Relaxed structures: La2BiO2

The amount of Ce in La2BiO2 was varied, by putting it in place of one La atom in cells of 25 and 10 atoms. In each cell the atoms and the lattice relaxed.

Ce substituting for La in La2BiO2 (I4/mmm), 10% Ce, spin-polarized, relaxed in PBEsol:
{"group": "I4", "cell": {"a": 9.015, "c": 13.808}, "sites": [["Bi", "2a", 0, 0, 0.3999], ["Bi", "8c", 0.0986, 0.7082, 0.9017], ["Ce", "2a", 0, 0, 0.0685], ["La", "2a", 0, 0, 0.7369], ["La", "8c", 0.0992, 0.6998, 0.5617], ["La", "8c", 0.1006, 0.6994, 0.2379], ["O", "4b", 0, 0.5, 0.1509], ["O", "8c", 0.0971, 0.1951, 0.1474], ["O", "8c", 0.1019, 0.2007, 0.6494]]}

Ce substituting for La in La2BiO2 (I4/mmm), 25% Ce, relaxed in PBEsol:
10
Lattice="4.0228 4.0228 0 -4.0249 4.0249 0 -2.0114 -2.0114 6.7606" pbc="T T T"
La -2.012 2.012 2.155
La 2.011 2.011 2.172
O -0.002 2.053 3.414
O -1.972 4.023 3.414
O 1.97 4.025 3.414
O 0 5.995 3.414
Ce -0.001 4.024 4.527
La 0 0 4.613
Bi -2.012 2.012 6.713
Bi 2.011 2.011 6.725

Ce substituting for La in La2BiO2 (I4/mmm), 25% Ce, relaxed in HSE06:
10
Lattice="4.0479 4.0479 0 -4.0508 4.0508 0 -2.0239 -2.0239 6.8125" pbc="T T T"
La -2.025 2.025 2.172
La 2.024 2.024 2.195
O -0.003 2.078 3.448
O -1.973 4.048 3.448
O 1.97 4.051 3.448
O 0 6.021 3.448
Ce -0.001 4.049 4.537
La 0 0 4.652
Bi -2.025 2.025 6.756
Bi 2.024 2.024 6.77
